Relaxed structures: Cu6Zn5Ge

Films of Cu6Zn5Ge with (001) faces were cut to different thicknesses. Each has the bulk's composition, and bare surfaces. Indices refer to the conventional cell of the ordered crystal (P2/m). The in-plane lattice was held at the bulk's, and all atoms relaxed.

Cu6Zn5Ge (P2/m), relaxed in PBEsol:
{"group": "P2/m", "cell": {"a": 4.441, "b": 5.315, "c": 6.566, "beta": 104.53}, "sites": [["Cu", "2i", 0, 0.2486, 0], ["Cu", "4o", 0.2357, 0.2478, 0.6701], ["Ge", "1e", 0.5, 0.5, 0], ["Zn", "1d", 0.5, 0, 0], ["Zn", "2m", 0.2567, 0, 0.3381], ["Zn", "2n", 0.257, 0.5, 0.3424]]}

The (001) surface of Cu6Zn5Ge (P2/m), 6.4 Å film, relaxed in r2SCAN:
12
Lattice="4.4554 0 0 0 5.3424 0 0 0 17.3536" pbc="T T F"
Zn 2.203 2.671 6.323
Zn 2.222 0 6.407
Cu 0.009 1.324 6.588
Cu 0.009 4.018 6.588
Zn 3.883 0 8.677
Cu 1.655 1.328 8.677
Ge 3.883 2.671 8.677
Cu 1.655 4.015 8.677
Cu 3.301 1.324 10.765
Cu 3.301 4.018 10.765
Zn 1.088 0 10.947
Zn 1.107 2.671 11.03

The (001) surface of Cu6Zn5Ge (P2/m), 6.4 Å film, relaxed in PBEsol:
12
Lattice="4.4412 0 0 0 5.3148 0 0 0 17.3536" pbc="T T F"
Zn 2.206 2.657 6.349
Zn 2.226 0 6.427
Cu 0.019 1.318 6.597
Cu 0.019 3.996 6.597
Zn 3.87 0 8.677
Cu 1.65 1.323 8.677
Ge 3.87 2.657 8.677
Cu 1.65 3.992 8.677
Cu 3.28 1.318 10.757
Cu 3.28 3.996 10.757
Zn 1.073 0 10.927
Zn 1.093 2.657 11.005

The (001) surface of Cu6Zn5Ge (P2/m), 12.7 Å film, relaxed in r2SCAN:
24
Lattice="4.4554 0 0 0 5.3424 0 0 0 23.7108" pbc="T T F"
Zn 2.187 2.671 6.265
Zn 2.197 0 6.378
Cu 4.441 1.325 6.579
Cu 4.441 4.017 6.579
Zn 3.913 0 8.68
Cu 1.689 1.325 8.656
Ge 3.906 2.671 8.655
Cu 1.689 4.017 8.656
Zn 1.088 0 10.823
Cu 3.264 1.337 10.785
Zn 1.07 2.671 10.825
Cu 3.264 4.005 10.785
Zn 3.876 0 12.888
Cu 1.701 1.337 12.926
Zn 3.894 2.671 12.885
Cu 1.701 4.005 12.926
Zn 1.052 0 15.03
Cu 3.276 1.325 15.055
Ge 1.059 2.671 15.056
Cu 3.276 4.017 15.055
Cu 0.523 1.325 17.132
Cu 0.523 4.017 17.132
Zn 2.767 0 17.333
Zn 2.778 2.671 17.446

The (001) surface of Cu6Zn5Ge (P2/m), 12.7 Å film, relaxed in PBEsol:
24
Lattice="4.4412 0 0 0 5.3148 0 0 0 23.7108" pbc="T T F"
Zn 2.204 2.657 6.303
Zn 2.219 0 6.407
Cu 0.012 1.319 6.593
Cu 0.012 3.996 6.593
Zn 3.898 0 8.689
Cu 1.681 1.32 8.666
Ge 3.891 2.657 8.663
Cu 1.681 3.995 8.666
Zn 1.077 0 10.821
Cu 3.25 1.328 10.788
Zn 1.066 2.657 10.829
Cu 3.25 3.987 10.788
Zn 3.873 0 12.89
Cu 1.699 1.328 12.922
Zn 3.883 2.657 12.881
Cu 1.699 3.987 12.922
Zn 1.051 0 15.022
Cu 3.268 1.32 15.044
Ge 1.058 2.657 15.048
Cu 3.268 3.995 15.044
Cu 0.496 1.319 17.118
Cu 0.496 3.996 17.118
Zn 2.73 0 17.304
Zn 2.745 2.657 17.408

The (001) surface of Cu6Zn5Ge (P2/m), 19.1 Å film, relaxed in r2SCAN:
36
Lattice="4.4554 0 0 0 5.3424 0 0 0 30.068" pbc="T T F"
Zn 2.241 2.671 6.255
Zn 2.25 0 6.384
Cu 0.042 1.331 6.553
Cu 0.042 4.011 6.553
Zn 3.938 0 8.647
Ge 3.931 2.671 8.634
Cu 1.71 1.333 8.658
Cu 1.71 4.01 8.658
Zn 1.121 0 10.812
Cu 3.294 1.335 10.765
Zn 1.105 2.671 10.831
Cu 3.294 4.007 10.765
Zn 3.908 0 12.877
Cu 1.728 1.326 12.927
Zn 3.906 2.671 12.859
Cu 1.728 4.016 12.927
Zn 1.082 0 15.034
Cu 3.31 1.324 15.034
Ge 1.082 2.671 15.034
Cu 3.31 4.018 15.034
Cu 0.437 1.326 17.141
Cu 0.437 4.016 17.141
Zn 2.712 0 17.191
Zn 2.714 2.671 17.209
Zn 1.059 2.671 19.237
Zn 1.044 0 19.256
Cu 3.326 1.335 19.303
Cu 3.326 4.007 19.303
Zn 2.682 0 21.421
Cu 0.455 1.333 21.41
Ge 2.689 2.671 21.434
Cu 0.455 4.01 21.41
Cu 2.123 1.331 23.515
Cu 2.123 4.011 23.515
Zn 4.37 0 23.684
Zn 4.379 2.671 23.813

The (001) surface of Cu6Zn5Ge (P2/m), 19.1 Å film, relaxed in PBEsol:
36
Lattice="4.4412 0 0 0 5.3148 0 0 0 30.068" pbc="T T F"
Zn 2.25 2.657 6.306
Zn 2.265 0 6.422
Cu 0.063 1.324 6.582
Cu 0.063 3.991 6.582
Zn 3.914 0 8.67
Cu 1.693 1.327 8.681
Ge 3.906 2.657 8.651
Cu 1.693 3.988 8.681
Zn 1.099 0 10.823
Cu 3.268 1.327 10.78
Zn 1.089 2.657 10.845
Cu 3.268 3.987 10.78
Zn 3.898 0 12.89
Cu 1.722 1.319 12.933
Zn 3.89 2.657 12.867
Cu 1.722 3.996 12.933
Zn 1.079 0 15.034
Cu 3.299 1.319 15.034
Ge 1.079 2.657 15.034
Cu 3.299 3.995 15.034
Cu 0.436 1.319 17.135
Cu 0.436 3.996 17.135
Zn 2.7 0 17.178
Zn 2.708 2.657 17.201
Zn 1.059 0 19.245
Zn 1.069 2.657 19.223
Cu 3.33 1.327 19.288
Cu 3.33 3.987 19.288
Zn 2.685 0 21.398
Cu 0.464 1.327 21.387
Ge 2.693 2.657 21.417
Cu 0.464 3.988 21.387
Cu 2.095 1.324 23.486
Cu 2.095 3.991 23.486
Zn 4.333 0 23.646
Zn 4.348 2.657 23.762
